Relaxed structures: ZnAs2

Films of ZnAs2 with (001) faces were cut to different thicknesses. Each has the bulk's composition, and bare surfaces. The in-plane lattice was held at the bulk's, and all atoms relaxed.

ZnAs2 (P21/c), relaxed in HSE06:
{"group": "P2_1/c", "cell": {"a": 9.313, "b": 7.746, "c": 8.06, "beta": 102.5}, "sites": [["As", "4e", 0.0686, 0.7443, 0.8929], ["As", "4e", 0.2374, 0.5141, 0.4345], ["As", "4e", 0.2432, 0.51, 0.9348], ["As", "4e", 0.3831, 0.5761, 0.719], ["Zn", "4e", 0.0813, 0.2488, 0.3944], ["Zn", "4e", 0.3893, 0.6, 0.2235]]}

The (001) surface of ZnAs2 (P21/c), 3.9 Å film, relaxed in HSE06:
12
Lattice="9.3133 0 0 0 7.7465 0 0 0 15.9215" pbc="T T F"
As 2.24 7.681 6.089
As 0.971 5.635 6.305
As 2.299 3.983 7.362
Zn 4.165 7.089 7.375
As 5.974 0.949 7.706
Zn 1.409 1.513 7.68
As 4.218 4.822 8.216
Zn 8.784 5.387 8.242
Zn 6.027 3.216 8.546
As 7.893 0.109 8.56
As 9.222 1.761 9.617
As 7.953 3.807 9.832

The (001) surface of ZnAs2 (P21/c), 3.9 Å film, relaxed in PBEsol:
12
Lattice="9.207 0 0 0 7.6645 0 0 0 15.9215" pbc="T T F"
As 2.236 7.612 6.119
As 0.931 5.588 6.299
As 2.239 3.924 7.396
Zn 4.125 6.995 7.422
As 5.919 0.938 7.615
Zn 1.413 1.509 7.699
Zn 8.663 5.341 8.222
As 4.157 4.77 8.307
As 7.837 0.091 8.526
Zn 5.951 3.162 8.5
As 9.145 1.756 9.622
As 7.84 3.78 9.802

The (001) surface of ZnAs2 (P21/c), 3.9 Å film, relaxed in r2SCAN:
12
Lattice="9.2603 0 0 0 7.6978 0 0 0 15.9215" pbc="T T F"
As 2.227 7.629 6.12
As 0.946 5.59 6.322
As 2.288 3.941 7.378
Zn 4.14 7.045 7.396
As 5.924 0.949 7.687
Zn 1.431 1.526 7.685
As 4.211 4.798 8.235
Zn 8.704 5.375 8.236
As 7.847 0.092 8.543
Zn 5.995 3.196 8.525
As 9.188 1.741 9.599
As 7.908 3.78 9.802

The (001) surface of ZnAs2 (P21/c), 7.8 Å film, relaxed in HSE06:
24
Lattice="9.3133 0 0 0 7.7465 0 0 0 19.8246" pbc="T T F"
As 3.078 4.232 6.559
As 1.524 6.156 6.663
Zn 2.074 2.2 7.41
As 2.965 7.687 7.862
As 6.571 0.324 8.104
Zn 5.929 2.597 8.325
Zn 0.277 5.665 8.639
As 4.227 4.262 8.677
As 7.898 3.907 8.949
As 0.287 2.252 9.055
Zn 4.92 6.627 9.079
As 8.577 0.121 9.42
As 2.495 7.626 10.405
Zn 6.152 1.119 10.745
As 1.472 5.494 10.77
As 3.174 3.84 10.875
As 6.844 3.484 11.148
Zn 1.481 2.082 11.185
Zn 5.143 5.149 11.5
As 4.501 7.423 11.721
As 8.107 0.06 11.963
Zn 8.997 5.546 12.414
As 0.234 1.591 13.161
As 7.993 3.514 13.265

The (001) surface of ZnAs2 (P21/c), 7.8 Å film, relaxed in PBEsol:
24
Lattice="9.207 0 0 0 7.6645 0 0 0 19.8246" pbc="T T F"
As 3.124 4.222 6.601
As 1.561 6.147 6.668
Zn 2.156 2.221 7.489
As 2.991 7.636 7.941
As 6.498 0.271 8.078
Zn 5.853 2.526 8.33
Zn 0.328 5.585 8.602
As 4.216 4.214 8.754
As 7.799 3.9 8.858
As 0.326 2.279 9.056
Zn 4.883 6.569 9.206
As 8.546 0.105 9.367
As 2.4 7.56 10.457
Zn 6.062 1.096 10.619
As 1.412 5.386 10.768
As 3.146 3.764 10.967
As 6.729 3.451 11.07
Zn 1.41 2.08 11.222
Zn 5.093 5.139 11.494
As 4.447 7.394 11.747
As 7.954 0.029 11.884
Zn 8.79 5.443 12.336
As 0.177 1.518 13.156
As 7.822 3.442 13.224

The (001) surface of ZnAs2 (P21/c), 7.8 Å film, relaxed in r2SCAN:
24
Lattice="9.2603 0 0 0 7.6978 0 0 0 19.8246" pbc="T T F"
As 3.016 4.189 6.553
As 1.457 6.112 6.68
Zn 2.039 2.172 7.41
As 2.956 7.638 7.795
As 6.5 0.31 8.094
Zn 5.873 2.564 8.363
As 4.189 4.222 8.662
Zn 0.263 5.632 8.675
As 7.846 3.889 8.934
As 0.275 2.223 9.045
Zn 4.863 6.571 9.063
As 8.487 0.101 9.435
As 2.521 7.597 10.39
Zn 6.146 1.127 10.762
As 1.474 5.475 10.779
As 3.163 3.809 10.89
Zn 1.485 2.066 11.15
As 6.82 3.475 11.163
Zn 5.135 5.134 11.461
As 4.509 7.388 11.73
As 8.053 0.06 12.03
Zn 8.969 5.526 12.415
As 0.291 1.586 13.145
As 7.992 3.508 13.272

The (001) surface of ZnAs2 (P21/c), 11.7 Å film, relaxed in HSE06:
36
Lattice="9.3133 0 0 0 7.7465 0 0 0 23.7276" pbc="T T F"
As 2.552 4.078 6.414
As 0.991 5.908 6.761
As 2.463 7.634 6.89
Zn 1.442 2.076 7.187
As 6.436 0.46 7.447
Zn 5.84 2.659 8.174
As 4.157 4.443 8.194
Zn 4.486 6.981 8.177
As 0.017 1.967 9.116
Zn 9.144 5.848 9.116
As 7.823 0.126 9.403
As 7.789 3.776 9.433
As 3.206 7.663 10.333
As 3.261 3.966 10.424
As 1.72 5.797 10.667
Zn 1.823 1.957 10.764
Zn 6.955 0.8 11.64
As 7.033 3.316 11.712
As 4.918 7.189 12.015
Zn 4.996 4.673 12.088
Zn 0.815 5.83 12.963
As 0.917 1.924 13.061
As 8.69 0.093 13.303
As 8.745 3.79 13.395
As 4.128 3.999 14.324
As 4.162 7.65 14.294
Zn 2.807 1.974 14.611
As 2.621 5.84 14.612
As 7.794 0.57 15.534
Zn 7.465 3.108 15.551
Zn 6.111 6.532 15.554
As 5.515 4.333 16.28
Zn 1.195 5.95 16.54
As 0.174 3.761 16.837
As 1.647 2.035 16.967
As 0.085 0.205 17.314

The (001) surface of ZnAs2 (P21/c), 11.7 Å film, relaxed in PBEsol:
36
Lattice="9.207 0 0 0 7.6645 0 0 0 23.7276" pbc="T T F"
As 2.513 4.054 6.423
As 0.898 5.854 6.786
As 2.442 7.548 7.059
Zn 1.49 2.071 7.254
As 6.367 0.426 7.515
Zn 5.753 2.596 8.246
As 4.119 4.387 8.221
Zn 4.45 6.865 8.242
As 0.023 1.982 9.123
Zn 9.079 5.77 9.088
As 7.664 3.777 9.449
As 7.77 0.102 9.465
As 3.138 7.599 10.315
As 3.248 3.907 10.472
As 1.668 5.718 10.696
Zn 1.797 1.96 10.758
Zn 6.869 0.814 11.634
As 6.93 3.289 11.74
As 4.884 7.121 11.987
Zn 4.946 4.647 12.094
As 0.939 1.886 13.031
Zn 0.81 5.792 12.97
As 8.567 0.075 13.255
As 8.676 3.766 13.412
As 4.044 3.934 14.263
As 4.15 7.61 14.279
Zn 2.735 1.937 14.639
As 2.585 5.814 14.604
As 7.695 0.555 15.506
Zn 7.365 3.033 15.486
Zn 6.062 6.428 15.482
As 5.447 4.259 16.213
Zn 1.117 5.903 16.474
As 0.165 3.716 16.669
As 1.709 2.022 16.941
As 0.094 0.222 17.304

The (001) surface of ZnAs2 (P21/c), 11.7 Å film, relaxed in r2SCAN:
36
Lattice="9.2603 0 0 0 7.6978 0 0 0 23.7276" pbc="T T F"
As 2.51 4.038 6.445
As 0.94 5.863 6.78
As 2.451 7.584 6.871
Zn 1.457 2.034 7.223
As 6.371 0.453 7.492
Zn 5.794 2.642 8.205
As 4.138 4.423 8.203
Zn 4.416 6.951 8.2
As 0.029 1.96 9.13
Zn 9.11 5.804 9.102
As 7.787 0.107 9.427
As 7.738 3.77 9.421
As 3.189 7.631 10.347
As 3.249 3.938 10.448
As 1.695 5.764 10.679
Zn 1.822 1.956 10.767
Zn 6.917 0.8 11.636
As 6.972 3.3 11.706
As 4.911 7.149 12.022
Zn 4.966 4.649 12.092
As 0.928 1.915 13.049
Zn 0.801 5.805 12.96
As 8.633 0.089 13.28
As 8.693 3.782 13.381
As 4.095 3.956 14.301
As 4.145 7.619 14.307
Zn 2.773 1.956 14.626
As 2.594 5.809 14.597
As 7.745 0.574 15.525
Zn 7.466 3.102 15.528
Zn 6.089 6.491 15.523
As 5.512 4.302 16.236
Zn 1.165 5.883 16.505
As 1.682 2.014 16.948
As 0.172 3.735 16.857
As 0.113 0.189 17.282
